Relaxed structures: LaYCu2O2Te2

One point defect at a time was put into LaYCu2O2Te2: O vacancy; Cu-on-Y antisite; La vacancy. The perfect cell has 32 atoms. Its lattice was held, and the atoms relaxed.

A neutral O vacancy in LaYCu2O2Te2 (P4mm), 32-atom cell, relaxed in r2SCAN:
{"group": "Imm2", "cell": {"a": 8.158, "b": 8.158, "c": 18.799}, "sites": [["Cu", "2a", 0, 0, 0.1897], ["Cu", "2a", 0, 0, 0.6886], ["Cu", "2b", 0, 0.5, 0.189], ["Cu", "2b", 0, 0.5, 0.6873], ["Cu", "8e", 0.246, 0.2487, 0.1889], ["La", "4d", 0, 0.2466, 0.5005], ["La", "4d", 0, 0.2498, 0.999], ["O", "2a", 0, 0, 0.4323], ["O", "2a", 0, 0, 0.9332], ["O", "2b", 0, 0.5, 0.9329], ["O", "8e", 0.2479, 0.2523, 0.4328], ["Te", "4c", 0.2495, 0.5, 0.0996], ["Te", "4c", 0.25, 0.5, 0.5984], ["Te", "4d", 0, 0.251, 0.7777], ["Te", "4d", 0, 0.2525, 0.2806], ["Y", "4c", 0.2421, 0, 0.876], ["Y", "4c", 0.2491, 0, 0.3793]]}

A neutral O vacancy in LaYCu2O2Te2 (P4mm), 32-atom cell, relaxed in PBEsol:
{"group": "Imm2", "cell": {"a": 8.078, "b": 8.078, "c": 18.449}, "sites": [["Cu", "2a", 0, 0, 0.1894], ["Cu", "2a", 0, 0, 0.6886], ["Cu", "2b", 0, 0.5, 0.1888], ["Cu", "2b", 0, 0.5, 0.6869], ["Cu", "8e", 0.2461, 0.2483, 0.1887], ["La", "4d", 0, 0.2457, 0.502], ["La", "4d", 0, 0.2498, 0.0001], ["O", "2a", 0, 0, 0.4323], ["O", "2a", 0, 0, 0.9335], ["O", "2b", 0, 0.5, 0.933], ["O", "8e", 0.2474, 0.2528, 0.4329], ["Te", "4c", 0.2496, 0.5, 0.0988], ["Te", "4c", 0.2497, 0.5, 0.5971], ["Te", "4d", 0, 0.2513, 0.7785], ["Te", "4d", 0, 0.2529, 0.2817], ["Y", "4c", 0.2417, 0, 0.875], ["Y", "4c", 0.2491, 0, 0.3784]]}

A neutral Cu-on-Y antisite in LaYCu2O2Te2 (P4mm), 32-atom cell, spin-polarized, relaxed in r2SCAN:
{"group": "I4mm", "cell": {"a": 8.158, "c": 18.799}, "sites": [["Cu", "2a", 0, 0, 0.6692], ["Cu", "8d", 0, 0.2432, 0.9387], ["Cu", "8d", 0, 0.2489, 0.4379], ["La", "8c", 0.2496, 0.2496, 0.7446], ["O", "8d", 0, 0.2471, 0.1795], ["O", "8d", 0, 0.2605, 0.685], ["Te", "2a", 0, 0, 0.3494], ["Te", "2a", 0, 0, 0.8476], ["Te", "4b", 0, 0.5, 0.3516], ["Te", "8c", 0.2488, 0.2488, 0.525], ["Y", "2a", 0, 0, 0.1258], ["Y", "4b", 0, 0.5, 0.1284]]}

A neutral Cu-on-Y antisite in LaYCu2O2Te2 (P4mm), 32-atom cell, spin-polarized, relaxed in PBEsol:
{"group": "I4mm", "cell": {"a": 8.078, "c": 18.449}, "sites": [["Cu", "2a", 0, 0, 0.6735], ["Cu", "8d", 0, 0.2441, 0.9391], ["Cu", "8d", 0, 0.2491, 0.4369], ["La", "8c", 0.2499, 0.2499, 0.7453], ["O", "8d", 0, 0.2467, 0.1792], ["O", "8d", 0, 0.2618, 0.6852], ["Te", "2a", 0, 0, 0.3478], ["Te", "2a", 0, 0, 0.847], ["Te", "4b", 0, 0.5, 0.3503], ["Te", "8c", 0.2471, 0.2471, 0.5261], ["Y", "2a", 0, 0, 0.1242], ["Y", "4b", 0, 0.5, 0.1273]]}

A neutral La vacancy in LaYCu2O2Te2 (P4mm), 32-atom cell, relaxed in r2SCAN:
{"group": "I4mm", "cell": {"a": 8.158, "c": 18.799}, "sites": [["Cu", "8d", 0, 0.2475, 0.6848], ["Cu", "8d", 0, 0.249, 0.1883], ["La", "2a", 0, 0, 0.4992], ["La", "4b", 0, 0.5, 0.4973], ["O", "8d", 0, 0.2455, 0.4364], ["O", "8d", 0, 0.2701, 0.9282], ["Te", "2a", 0, 0, 0.2761], ["Te", "2a", 0, 0, 0.7747], ["Te", "4b", 0, 0.5, 0.2729], ["Te", "8c", 0.2454, 0.2454, 0.101], ["Y", "8c", 0.243, 0.243, 0.8873]]}

A neutral La vacancy in LaYCu2O2Te2 (P4mm), 32-atom cell, relaxed in PBEsol:
{"group": "I4mm", "cell": {"a": 8.078, "c": 18.449}, "sites": [["Cu", "8d", 0, 0.2482, 0.6839], ["Cu", "8d", 0, 0.2492, 0.1887], ["La", "2a", 0, 0, 0.501], ["La", "4b", 0, 0.5, 0.4985], ["O", "8d", 0, 0.2454, 0.4366], ["O", "8d", 0, 0.2692, 0.9287], ["Te", "2a", 0, 0, 0.2778], ["Te", "2a", 0, 0, 0.775], ["Te", "4b", 0, 0.5, 0.2744], ["Te", "8c", 0.2439, 0.2439, 0.0995], ["Y", "8c", 0.2436, 0.2436, 0.8864]]}
